PtPdTe3S (P3m1)

PtPdTe3S was derived from PtPdTe3Se (P3m1; itself made from PdTe2 by substitution) by replacing Se by S.

We optimised the atoms and lattice with plane-wave rVV10 in the DFT code, keeping the symmetry. For comparison we relaxed it with the hybrid HSE06+D3(BJ) and r2SCAN+D3(BJ).

Computing times, on virtual CPUs of a shared AMD EPYC server
Method | k-points | One run
rVV10 | 10×10×3 | 47 s on 1 CPU
r2SCAN+D3(BJ) | 10×10×3 | 68 s on 1 CPU
HSE06+D3(BJ) | 8×8×3 | 72 s on 4 CPUs
PBEsol+DMFT (w2dynamics) | 10×10×4 | not given
One run is the wall time to compute the 6-atom cell from scratch, at fixed geometry with those k-points, plus any analysis of its bands, orbitals and charges, which differs between methods. DMFT's k-points and times are for primitive cells, which can have fewer atoms, and one run covers its bands and all the iterations of its loop.

rVV10: This metal's shear constants change too much with the k-mesh or smearing to give. The formation energy's elemental references include the S8 molecule. HSE06+D3(BJ): In tests on layered crystals, this functional made a layer's own lattice about 1% too small, and put the layers about 3% too close. HSE06+D3(BJ) tends to make a metal's bands too wide and its moments too large, so a GGA is often nearer to measurement. The density of states is a broadened average over interpolated bands, and can be 20% or more from the value at the Fermi level itself. The geometry comes from the rVV10 functional, which tends to make lattice constants too large, by up to about 3%.

The crystal is trigonal, P3m1 (No. 156), with a = 4.030 Å, c = 10.285 Å. Its sites are S 1b (1/3, 2/3, 0.8694); Pd 1a (0, 0, 0.9806); Te 1c (2/3, 1/3, 0.6521), 1b (1/3, 2/3, 0.3715), 1c (2/3, 1/3, 0.1154); Pt 1a (0, 0, 0.5112).

Property | rVV10 | HSE06+D3(BJ) | r2SCAN+D3(BJ)
Formation energy (eV/atom) | −0.308 | −0.432 | −0.363
Volume per atom (Å³) | 24.11 | 21.04 | 22.51
Bulk modulus (GPa) | 59 | 91 | 63
Density of states at E_F (states/eV per atom) | 0.54 | 0.30 | 0.47
Highest phonon at Γ (cm⁻¹) | 227 | 275 | 247

It has no band gap in rVV10. It has none in HSE06+D3(BJ) either. Dynamical mean-field theory (PBEsol+DMFT in w2dynamics; U = 5.1 eV and J = 0.7 eV on Pd d; a static U of 3 eV on S p and 2 eV on Te p) describes the paramagnet at 600 K. Such results depend on U and J, and some true Mott insulators stay metals. The paramagnet is a Fermi liquid. It has a mass enhancement of 1.0 and no large unscreened d moment.

At 0 K, rVV10 finds no imaginary vibration at the zone centre.